Computed properties of La2InCu (Fm-3m)

This crystal was built from La2AgCu (Fm-3m) by replacing Ag by In.

The geometry is from r2SCAN (our DFT code, 500 eV cutoff) under symmetry constraints. Values from the hybrid HSE06 (our DFT code) and PBEsol (our DFT code) follow a separate relaxation.

Computing times, on virtual CPUs of a shared AMD EPYC server
Method | k-points | One run
r2SCAN (our DFT code) | 8×8×8 | 25 s on 1 CPU
r2SCAN (VASP) | 8×8×8 | not given
PBEsol (our DFT code) | 8×8×8 | 13 s on 1 CPU
r2SCAN+SOC (our DFT code) | 8×8×8 | 39 s on 1 CPU
HSE06 (our DFT code) | 7×7×7 | 30 s on 4 CPUs
One run is the wall time to compute the 4-atom cell from scratch, at fixed geometry with those k-points, plus any analysis of its bands, orbitals and charges, which differs between methods.

A machine-learned potential finds that this structure, once disturbed, distorts and gains at least 29 meV per atom. HSE06 tends to make a metal's bands too wide and its moments too large, so a GGA is often nearer to measurement. The density of states is a broadened average over interpolated bands, and can be 20% or more from the value at the Fermi level itself.

{"space_group": "Fm-3m (No. 225)", "abc_angstrom": [7.689, 7.689, 7.689], "angles": [90, 90, 90], "sites": [["Cu", "4a", 0, 0, 0], ["In", "4b", 0, 0, 0.5], ["La", "8c", 0.25, 0.25, 0.25]]}

Property | Method and value
Formation energy (eV/atom) | r2SCAN gives −0.323, HSE06 gives −0.364, PBEsol gives −0.234
Volume per atom (Å³) | r2SCAN gives 28.41, HSE06 gives 28.85, PBEsol gives 26.88
Bulk modulus (GPa) | HSE06 gives 49, PBEsol gives 54
Density of states at E_F (states/eV per atom) | r2SCAN gives 0.93, HSE06 gives 0.71, PBEsol gives 1.13
Shear modulus (GPa) | HSE06 gives 19, PBEsol gives 12
Debye temperature from elasticity (K) | HSE06 gives 187, PBEsol gives 145

It has no band gap in r2SCAN. It has none in HSE06 either. WC in the program GPAW has no result, as it didn't converge within the allowed steps.

At 0 K, PBEsol finds no imaginary vibration at the zone centre, though the machine-learned potential MACE-MPA-0 finds it unstable, with imaginary vibration in a supercell of 32 atoms (down to 41i cm⁻¹).